Relaxed structures: SnO2

In SnO2, every Sn atom was replaced by Ti or Hf. Each began in the structure of SnO2, and the atoms and the lattice relaxed within its symmetry.

TiO2 (P42/mnm), held on the lattice of SnO2, relaxed in PBE (VASP):
{"group": "P4_2/mnm", "cell": {"a": 4.832, "c": 3.243}, "sites": [["O", "4f", 0.1888, 0.8112, 0.5], ["Ti", "2a", 0, 0, 0]]}
